Relaxed structures: BaSrTi2O6

In BaSrTi2O6, every Sr atom was replaced by Ca or Pb. Each began in the structure of BaSrTi2O6, and the atoms and the lattice relaxed within its symmetry.

BaPbTi2O6 (Amm2), relaxed in PBEsol (VASP):
{"group": "Amm2", "cell": {"a": 7.849, "b": 5.635, "c": 5.692}, "sites": [["Ba", "2a", 0, 0, 0.0006], ["O", "2a", 0, 0, 0.514], ["O", "2b", 0.5, 0, 0.5307], ["O", "8f", 0.2532, 0.2487, 0.2706], ["Pb", "2b", 0.5, 0, 0.9616], ["Ti", "4c", 0.2529, 0, 0.4843]]}

BaCaTi2O6 (Cm), held on the lattice of BaSrTi2O6, relaxed in PBEsol (VASP):
{"group": "Cm", "cell": {"a": 5.593, "b": 5.584, "c": 7.892, "beta": 90.13}, "sites": [["Ba", "2a", 0.002, 0, 0.4999], ["Ca", "2a", 0.4602, 0.5, 0.0037], ["O", "2a", 0.011, 0.5, 0.4906], ["O", "2a", 0.029, 0.5, 0.9954], ["O", "4b", 0.2678, 0.2508, 0.2307], ["O", "4b", 0.2701, 0.2512, 0.7569], ["Ti", "2a", 0.4888, 0, 0.2447], ["Ti", "2a", 0.4911, 0, 0.7615]]}
